Relaxed structures: Ti7Bi

Biaxial strain was applied to Ti7Bi in the (110) plane. Positive strain is tensile. The atoms and the rest of the lattice relaxed, so that the only stress is the imposed one.

Ti7Bi (I4/mmm), relaxed in PBEsol (Quantum ESPRESSO):
{"group": "I4/mmm", "cell": {"a": 4.043, "c": 17.196}, "sites": [["Bi", "2b", 0, 0, 0.5], ["Ti", "2a", 0, 0, 0], ["Ti", "4e", 0, 0, 0.2514], ["Ti", "8g", 0, 0.5, 0.1332]]}

Ti7Bi (I4/mmm), -3% biaxial strain in the (110) plane, relaxed in r2SCAN (VASP):
{"group": "Fmmm", "cell": {"a": 5.592, "b": 5.866, "c": 16.955}, "sites": [["Bi", "4b", 0, 0, 0.5], ["Ti", "4a", 0, 0, 0], ["Ti", "8i", 0, 0, 0.2514], ["Ti", "16j", 0.25, 0.25, 0.1325]]}

Ti7Bi (I4/mmm), -3% biaxial strain in the (110) plane, relaxed in PBEsol (Quantum ESPRESSO):
{"group": "Fmmm", "cell": {"a": 5.546, "b": 5.826, "c": 16.68}, "sites": [["Bi", "4b", 0, 0, 0.5], ["Ti", "4a", 0, 0, 0], ["Ti", "8i", 0, 0, 0.2505], ["Ti", "16j", 0.25, 0.25, 0.1329]]}

Ti7Bi (I4/mmm), -1.5% biaxial strain in the (110) plane, relaxed in r2SCAN (VASP):
{"group": "Fmmm", "cell": {"a": 5.678, "b": 5.813, "c": 17.217}, "sites": [["Bi", "4b", 0, 0, 0.5], ["Ti", "4a", 0, 0, 0], ["Ti", "8i", 0, 0, 0.2519], ["Ti", "16j", 0.25, 0.25, 0.1325]]}

Ti7Bi (I4/mmm), -1.5% biaxial strain in the (110) plane, relaxed in PBEsol (Quantum ESPRESSO):
{"group": "Fmmm", "cell": {"a": 5.632, "b": 5.768, "c": 16.938}, "sites": [["Bi", "4b", 0, 0, 0.5], ["Ti", "4a", 0, 0, 0], ["Ti", "8i", 0, 0, 0.251], ["Ti", "16j", 0.25, 0.25, 0.1331]]}

Ti7Bi (I4/mmm), +1.5% biaxial strain in the (110) plane, relaxed in r2SCAN (VASP):
{"group": "Fmmm", "cell": {"a": 5.723, "b": 5.851, "c": 17.741}, "sites": [["Bi", "4b", 0, 0, 0.5], ["Ti", "4a", 0, 0, 0], ["Ti", "8i", 0, 0, 0.2527], ["Ti", "16j", 0.25, 0.25, 0.133]]}

Ti7Bi (I4/mmm), +1.5% biaxial strain in the (110) plane, relaxed in PBEsol (Quantum ESPRESSO):
{"group": "Fmmm", "cell": {"a": 5.673, "b": 5.804, "c": 17.454}, "sites": [["Bi", "4b", 0, 0, 0.5], ["Ti", "4a", 0, 0, 0], ["Ti", "8i", 0, 0, 0.2518], ["Ti", "16j", 0.25, 0.25, 0.1335]]}

Ti7Bi (I4/mmm), +3% biaxial strain in the (110) plane, relaxed in r2SCAN (VASP):
{"group": "Fmmm", "cell": {"a": 5.684, "b": 5.938, "c": 18.004}, "sites": [["Bi", "4b", 0, 0, 0.5], ["Ti", "4a", 0, 0, 0], ["Ti", "8i", 0, 0, 0.253], ["Ti", "16j", 0.25, 0.25, 0.1334]]}

Ti7Bi (I4/mmm), +3% biaxial strain in the (110) plane, relaxed in PBEsol (Quantum ESPRESSO):
{"group": "Fmmm", "cell": {"a": 5.633, "b": 5.889, "c": 17.712}, "sites": [["Bi", "4b", 0, 0, 0.5], ["Ti", "4a", 0, 0, 0], ["Ti", "8i", 0, 0, 0.2522], ["Ti", "16j", 0.25, 0.25, 0.1338]]}

Ti7Bi (I4/mmm), +3% biaxial strain in the (110) plane, other dimensions held, relaxed in r2SCAN (VASP):
{"group": "Fmmm", "cell": {"a": 5.765, "b": 5.938, "c": 18.004}, "sites": [["Bi", "4b", 0, 0, 0.5], ["Ti", "4a", 0, 0, 0], ["Ti", "8i", 0, 0, 0.2528], ["Ti", "16j", 0.25, 0.25, 0.1335]]}

Ti7Bi (I4/mmm), +3% biaxial strain in the (110) plane, other dimensions held, relaxed in PBEsol (Quantum ESPRESSO):
{"group": "Fmmm", "cell": {"a": 5.718, "b": 5.889, "c": 17.712}, "sites": [["Bi", "4b", 0, 0, 0.5], ["Ti", "4a", 0, 0, 0], ["Ti", "8i", 0, 0, 0.252], ["Ti", "16j", 0.25, 0.25, 0.134]]}
